In3GaSe3S (Pmc21)

The starting structure is that of InSe (P6_3/mmc), with 1/4 of the In replaced by Ga and 1/4 of the Se replaced by S in one ordered arrangement.

Method
VASP relaxed the cell in HSE06+D3, with PBE PAW potentials (S, Ga_d, Se, In_d), a 450 eV cutoff, Gaussian smearing of 0.02 eV, 25% exact exchange screened at 0.2 1/Å, Pulay mixing, and energies, forces and stresses corrected to twice the k-points along each axis by r2SCAN's change. A copy was also relaxed with r2SCAN+D3(BJ) (our DFT code) and the machine-learned potential PET-OMat-S+D3(BJ).

Computing times, on virtual CPUs of a shared AMD EPYC server
Method | k-points | One run
HSE06+D3 (VASP) | 4×3×1 | not given
r2SCAN+D3(BJ) (our DFT code) | 6×4×2 | 79 s on 2 CPUs
r2SCAN+D4 (our DFT code) | 6×4×2 | 71 s on 2 CPUs
r2SCAN-L (VASP) | 6×4×2 | not given
HISS (our DFT code) | 4×3×1 | 2 min on 2 CPUs
PET-OMat-S+D3(BJ) | n/a | under 1 s on 1 CPU
One run is the wall time to compute the 16-atom cell from scratch, at fixed geometry with those k-points, plus any analysis of its bands, orbitals and charges, which differs between methods. Semilocal runs correct the energies, forces and stresses of HSE06+D3 (VASP) and HISS (our DFT code) for a coarse k-mesh, and a single run's time leaves them out.

The formation energy's elemental references include the S8 molecule. HSE06+D3 (VASP): In tests on layered crystals, this functional mostly had a layer's own lattice within 1%, but put the layers 2 to 3% too far apart. The HSE06+D3 k-mesh is coarse, which can put its gap about 0.05 eV off.

Properties
Property | HSE06+D3 | r2SCAN+D3(BJ) | PET-OMat-S+D3(BJ)
Band gap (eV) | 1.46 | 1.01 | n/a
Formation energy (eV/atom) | n/a | −0.678 | −0.521
Volume per atom (Å³) | 28.17 | 27.59 | 27.47
Bulk modulus (GPa) | n/a | n/a | 28

rVV10 in our DFT code disagrees on the band gap, giving 0.11 eV. LDA in the program VASP disagrees on the band gap, giving 0.46 eV.

Stability
At 0 K, rVV10 in our DFT code finds no imaginary vibration at the zone centre.

Structure
The crystal is orthorhombic, Pmc21 (No. 26), with a = 3.918 Å, b = 6.787 Å, c = 16.950 Å. Its sites are S 2a (0, 0.350, 0.1030); Ga 2a (0, 0.658, 0.1661); Se 2b (1/2, 0.180, 0.6012), 2b (1/2, 0.172, 0.9011), 2a (0, 0.339, 0.4068); In 2b (1/2, 0.170, 0.3315), 2b (1/2, 0.176, 0.1681), 2a (0, 0.663, 0.3221).